Relaxed structures: In4NPAs2

In In4NPAs2, a fraction x of the P atoms was replaced by Sb. Every composition used one cell of 16 atoms with 2 of these sites, and the atoms and the lattice relaxed.

In4NPAs2 (P1), relaxed in PBEsol (Quantum ESPRESSO):
16
Lattice="2.0316 -7.4888 0.002 -2.031 -4.2454 6.2538 -4.0642 -3.2434 -6.2528" pbc="T T T"
In -2.032 -9.548 -3.909
In -2.032 -5.858 -3.546
P -4.064 -4.474 -2.953
N -2.031 -7.822 -2.524
In -4.063 -7.901 -1.412
In 0.001 -7.901 -1.411
In -2.033 -11.514 -0.505
In -0.002 -4.025 -0.507
As -4.065 -10.075 0.071
As -2.033 -2.586 0.07
As -4.063 -6.273 0.721
As 0.001 -6.273 0.721
In -2.031 -6.304 2.343
In 0 -10.103 2.708
P -2.032 -8.719 3.301
N -2.03 -4.578 3.729

In4NSbAs2 (P1), relaxed in PBEsol (Quantum ESPRESSO):
16
Lattice="2.0701 -7.8451 0.0459 -2.0664 -4.4817 6.4068 -4.1239 -3.3582 -6.3556" pbc="T T T"
In -2.061 -9.835 -4.071
In -2.055 -6.349 -3.531
Sb -4.119 -4.592 -3.031
N -2.061 -8.278 -2.509
In -4.125 -8.33 -1.386
In 0.005 -8.333 -1.388
In 0.004 -4.132 -0.356
In -2.056 -11.975 -0.308
As -4.12 -10.511 0.227
As -2.06 -2.669 0.179
As -4.133 -6.505 0.672
As -0.002 -6.507 0.67
In -2.067 -6.474 2.287
In 0.008 -10.833 2.873
Sb -2.055 -9.076 3.373
N -2.067 -4.917 3.849
